Relaxed structures: V4AuCuC2

In V4AuCuC2, every Au atom was replaced by Li, Zn or Ag. Each began in the structure of V4AuCuC2, and the atoms and the lattice relaxed within its symmetry.

V4AuCuC2 (P-6m2), relaxed in WC (GPAW):
{"group": "P-6m2", "cell": {"a": 2.9, "c": 12.952}, "sites": [["Au", "1d", "1/3", "2/3", 0.5], ["C", "2i", "2/3", "1/3", 0.2423], ["Cu", "1a", 0, 0, 0], ["V", "2g", 0, 0, 0.3262], ["V", "2h", "1/3", "2/3", 0.1586]]}

V4AuCuC2 (P-6m2), relaxed in SOGGA11 (VASP):
{"group": "P-6m2", "cell": {"a": 2.945, "c": 13.262}, "sites": [["Au", "1d", "1/3", "2/3", 0.5], ["C", "2i", "2/3", "1/3", 0.2457], ["Cu", "1a", 0, 0, 0], ["V", "2g", 0, 0, 0.3293], ["V", "2h", "1/3", "2/3", 0.1625]]}

V4LiCuC2 (P-6m2), relaxed in PBEsol (our DFT code):
{"group": "P-6m2", "cell": {"a": 2.858, "c": 13.454}, "sites": [["C", "2i", "2/3", "1/3", 0.236], ["Cu", "1a", 0, 0, 0], ["Li", "1d", "1/3", "2/3", 0.5], ["V", "2g", 0, 0, 0.3165], ["V", "2h", "1/3", "2/3", 0.1537]]}

V4LiCuC2 (P-6m2), relaxed in WC (GPAW):
{"group": "P-6m2", "cell": {"a": 2.874, "c": 13.485}, "sites": [["C", "2i", "2/3", "1/3", 0.2356], ["Cu", "1a", 0, 0, 0], ["Li", "1d", "1/3", "2/3", 0.5], ["V", "2g", 0, 0, 0.3162], ["V", "2h", "1/3", "2/3", 0.1532]]}

V4LiCuC2 (P-6m2), relaxed in SOGGA11 (VASP):
{"group": "P-6m2", "cell": {"a": 2.925, "c": 13.642}, "sites": [["C", "2i", "2/3", "1/3", 0.2409], ["Cu", "1a", 0, 0, 0], ["Li", "1d", "1/3", "2/3", 0.5], ["V", "2g", 0, 0, 0.322], ["V", "2h", "1/3", "2/3", 0.1584]]}

V4ZnCuC2 (P-6m2), relaxed in PBEsol (our DFT code):
{"group": "P-6m2", "cell": {"a": 2.862, "c": 12.823}, "sites": [["C", "2i", "2/3", "1/3", 0.2473], ["Cu", "1a", 0, 0, 0], ["V", "2g", 0, 0, 0.3322], ["V", "2h", "1/3", "2/3", 0.1614], ["Zn", "1d", "1/3", "2/3", 0.5]]}

V4ZnCuC2 (P-6m2), relaxed in WC (GPAW):
{"group": "P-6m2", "cell": {"a": 2.878, "c": 12.827}, "sites": [["C", "2i", "2/3", "1/3", 0.2473], ["Cu", "1a", 0, 0, 0], ["V", "2g", 0, 0, 0.3326], ["V", "2h", "1/3", "2/3", 0.1612], ["Zn", "1d", "1/3", "2/3", 0.5]]}

V4ZnCuC2 (P-6m2), relaxed in SOGGA11 (VASP):
{"group": "P-6m2", "cell": {"a": 2.939, "c": 13.242}, "sites": [["C", "2i", "2/3", "1/3", 0.2474], ["Cu", "1a", 0, 0, 0], ["V", "2g", 0, 0, 0.3307], ["V", "2h", "1/3", "2/3", 0.163], ["Zn", "1d", "1/3", "2/3", 0.5]]}

V4AgCuC2 (P-6m2), relaxed in PBEsol (our DFT code):
{"group": "P-6m2", "cell": {"a": 2.869, "c": 13.089}, "sites": [["Ag", "1d", "1/3", "2/3", 0.5], ["C", "2i", "2/3", "1/3", 0.2412], ["Cu", "1a", 0, 0, 0], ["V", "2g", 0, 0, 0.324], ["V", "2h", "1/3", "2/3", 0.1577]]}

V4AgCuC2 (P-6m2), relaxed in WC (GPAW):
{"group": "P-6m2", "cell": {"a": 2.884, "c": 13.105}, "sites": [["Ag", "1d", "1/3", "2/3", 0.5], ["C", "2i", "2/3", "1/3", 0.2411], ["Cu", "1a", 0, 0, 0], ["V", "2g", 0, 0, 0.3241], ["V", "2h", "1/3", "2/3", 0.1574]]}

V4AgCuC2 (P-6m2), relaxed in SOGGA11 (VASP):
{"group": "P-6m2", "cell": {"a": 2.943, "c": 13.506}, "sites": [["Ag", "1d", "1/3", "2/3", 0.5], ["C", "2i", "2/3", "1/3", 0.2418], ["Cu", "1a", 0, 0, 0], ["V", "2g", 0, 0, 0.3232], ["V", "2h", "1/3", "2/3", 0.1596]]}

V4LiCuC2 (P-6m2), held on the lattice of V4AuCuC2, relaxed in r2SCAN (our DFT code):
{"group": "P-6m2", "cell": {"a": 2.901, "c": 13.004}, "sites": [["C", "2i", "2/3", "1/3", 0.2372], ["Cu", "1a", 0, 0, 0], ["Li", "1d", "1/3", "2/3", 0.5], ["V", "2g", 0, 0, 0.3195], ["V", "2h", "1/3", "2/3", 0.1529]]}

V4LiCuC2 (P-6m2), held on the lattice of V4AuCuC2, relaxed in PBEsol (our DFT code):
{"group": "P-6m2", "cell": {"a": 2.882, "c": 12.932}, "sites": [["C", "2i", "2/3", "1/3", 0.2381], ["Cu", "1a", 0, 0, 0], ["Li", "1d", "1/3", "2/3", 0.5], ["V", "2g", 0, 0, 0.3203], ["V", "2h", "1/3", "2/3", 0.1539]]}

V4LiCuC2 (P-6m2), held on the lattice of V4AuCuC2, relaxed in WC (GPAW):
{"group": "P-6m2", "cell": {"a": 2.9, "c": 12.952}, "sites": [["C", "2i", "2/3", "1/3", 0.2378], ["Cu", "1a", 0, 0, 0], ["Li", "1d", "1/3", "2/3", 0.5], ["V", "2g", 0, 0, 0.3201], ["V", "2h", "1/3", "2/3", 0.1536]]}

V4LiCuC2 (P-6m2), held on the lattice of V4AuCuC2, relaxed in SOGGA11 (VASP):
{"group": "P-6m2", "cell": {"a": 2.945, "c": 13.261}, "sites": [["C", "2i", "2/3", "1/3", 0.2424], ["Cu", "1a", 0, 0, 0], ["Li", "1d", "1/3", "2/3", 0.5], ["V", "2g", 0, 0, 0.3246], ["V", "2h", "1/3", "2/3", 0.1586]]}
